Orthorhombic Hf2ZrWN4 from first principles

Hf2ZrWN4 was derived from Hf2ZrNbN4 (Cmmm; itself made from HfN by substitution) by replacing Nb by W.

Method
The DFT code relaxed the cell in PBEsol, with the DFT code's soft PAW datasets, plane waves to 420 eV, Gaussian smearing of 0.1 eV. A copy was also relaxed with the machine-learned potential PET-OMat-S.

Computing times, on virtual CPUs of a shared Intel Xeon (Granite Rapids) server
Method | k-points | One run
PBEsol | 8×8×12 | 2.1 min on 1 CPU
r2SCAN | 8×8×12 | 2.5 min on 1 CPU
PET-OMat-S | n/a | under 1 s on 1 CPU
One run is the wall time to compute the 8-atom cell from scratch, at fixed geometry with those k-points, plus any analysis of its bands, orbitals and charges, which differs between methods.

A machine-learned potential finds that this structure, once disturbed, distorts and gains at least 11 meV per atom. The density of states is a broadened average over interpolated bands, and can be 20% or more from the value at the Fermi level itself.

Structure
The crystal is orthorhombic, Cmmm (No. 65), with a = 6.265 Å, b = 8.921 Å, c = 3.170 Å. Its sites are N 4g (0.244, 0, 0), 4j (0, 0.248, 1/2); Zr 2c (0, 1/2, 1/2); W 2d (0, 0, 1/2); Hf 4e (1/4, 1/4, 0).

Properties
Formation energy (eV/atom): PBEsol gives −1.442, PET-OMat-S gives −1.342
Volume per atom (Å³): PBEsol gives 11.07, PET-OMat-S gives 11.36
Bulk modulus (GPa): PET-OMat-S gives 282
Density of states at E_F (states/eV per atom): PBEsol gives 0.33

It has no band gap in PBEsol, and the states at the Fermi level are mainly W d, Hf d and N p.

Stability
At 0 K, PET-OMat-S finds it unstable, with imaginary vibration at the zone centre (down to 106i cm⁻¹).